Computed properties of CrPt2Ni (P4/mmm)

The starting structure is a calculated one from the Alexandria database (agm002207318).

r2SCAN: meta-GGA DFT (our DFT code), gave the structure
PBEsol: plane-wave DFT (our DFT code), relaxed for itself
SevenNet-0: machine-learned potential, relaxed for itself
v2-sregTM: meta-GGA DFT (VASP), at the r2SCAN geometry

Computing times, on virtual CPUs of a shared Intel Xeon server
Method | k-points | One run
r2SCAN (our DFT code) | 9×9×10 | 1.7 min on 1 CPU
r2SCAN (VASP) | 9×9×10 | not given
PBEsol (our DFT code) | 9×9×10 | 53 s on 1 CPU
r2SCAN+SOC (VASP) | 9×9×10 | not given
v2-sregTM (VASP) | 9×9×10 | not given
r2SCAN+rVV10 (our DFT code) | 9×9×10 | 29 s on 1 CPU
HSE06 (our DFT code) | 9×9×10 | 42 s on 8 CPUs
HISS (our DFT code) | 9×9×10 | 60 s on 8 CPUs
SevenNet-0 | n/a | under 1 s on 1 CPU
PBEsol+DMFT (w2dynamics) | 10×10×10 | not given
One run is the wall time to compute the 4-atom cell from scratch, at fixed geometry with those k-points, plus any analysis of its bands, orbitals and charges, which differs between methods. DMFT's k-points and times are for primitive cells, which can have fewer atoms, and one run covers its bands and all the iterations of its loop.

r2SCAN tends to overstate a metal's moments. v2-sregTM is a simplified and regularised form of Tao and Mo's meta-GGA. The density of states is a broadened average over interpolated bands, and can be 20% or more from the value at the Fermi level itself. Bulk CrPt2Ni was computed with parallel spins. At its relaxed geometry under PBEsol, the lower of two antiparallel starts ends about 50 meV per magnetic atom higher, and no other order was tried. That test may not hold for r2SCAN, which finds much larger moments.

data_CrPt2Ni
_symmetry_space_group_name_H-M 'P4/mmm'
_symmetry_Int_Tables_number 123
_cell_length_a 3.847
_cell_length_b 3.847
_cell_length_c 3.693
_cell_angle_alpha 90
_cell_angle_beta 90
_cell_angle_gamma 90
loop_
_atom_site_label
_atom_site_fract_x
_atom_site_fract_y
_atom_site_fract_z
Cr1 0 0 0
Ni1 0.5 0.5 0
Pt1 0 0.5 0.5

At 0 K, PBEsol finds no imaginary vibration at the zone centre.

Method | Formation energy (eV/atom) | Bulk modulus (GPa) | Density of states within 0.4 eV of E_F (states/eV per atom) | Shear modulus (GPa)
r2SCAN | −0.288 | n/a | 0.93 | n/a
PBEsol | −0.196 | 245 | 1.16 | 119
SevenNet-0 | −0.222 | 197 | n/a | 76
v2-sregTM | n/a | n/a | 1.08 | n/a

The hybrid HISS in our DFT code disagrees on the density of states within 0.4 eV of E_F, giving 0.47 states/eV per atom. The hybrid HSE06 in our DFT code disagrees on the density of states within 0.4 eV of E_F, giving 0.49 states/eV per atom.